Crystal record: LiAg6Al (P4/mmm)

This crystal was modelled from MgAg6Al (P4/mmm) by replacing Mg by Li.

Method
VASP relaxed the cell in PBEsol, with PBE PAW potentials (Li_sv, Al, Ag), a 520 eV cutoff, Gaussian smearing of 0.1 eV. A copy was also relaxed with the machine-learned potential SevenNet-l3i5 and r2SCAN (VASP).

Computing times, on virtual CPUs of a shared Intel Xeon server
Method | k-points | One run
PBEsol (VASP) | 6×6×9 | 80 s on 1 CPU
r2SCAN (VASP) | 6×6×9 | 4.9 min on 1 CPU
SevenNet-l3i5 | n/a | under 1 s on 1 CPU
One run is the wall time to compute the 8-atom cell from scratch, at fixed geometry with those k-points, plus any analysis of its bands, orbitals and charges, which differs between methods.

PBEsol: This metal's shear constants change too much with the k-mesh or smearing to give. The density of states is a broadened average over interpolated bands, and can be 20% or more from the value at the Fermi level itself.

Structure
data_LiAg6Al
_symmetry_space_group_name_H-M 'P4/mmm'
_symmetry_Int_Tables_number 123
_cell_length_a 5.566
_cell_length_b 5.566
_cell_length_c 4.15
_cell_angle_alpha 90
_cell_angle_beta 90
_cell_angle_gamma 90
loop_
_atom_site_label
_atom_site_fract_x
_atom_site_fract_y
_atom_site_fract_z
Li1 0 0 0
Al1 0.5 0.5 0
Ag1 0 0.5 0
Ag2 0.2505 0.2505 0.5

Properties
Property | PBEsol | SevenNet-l3i5 | r2SCAN
Formation energy (eV/atom) | −0.126 | −0.115 | −0.091
Volume per atom (Å³) | 16.07 | 17.18 | 16.58
Bulk modulus (GPa) | 103 | 82 | n/a
Density of states at E_F (states/eV per atom) | 0.24 | n/a | 0.23
Highest phonon at Γ (cm⁻¹) | 316 | 321 | n/a

It has no band gap in PBEsol, and the states at the Fermi level are mainly Ag d and Ag p. With 8×8×12 k-points in place of 6×6×9, PBEsol gives a density of states at E_F of 0.29 states/eV per atom.

Stability
At 0 K, PBEsol finds no imaginary vibration at the zone centre.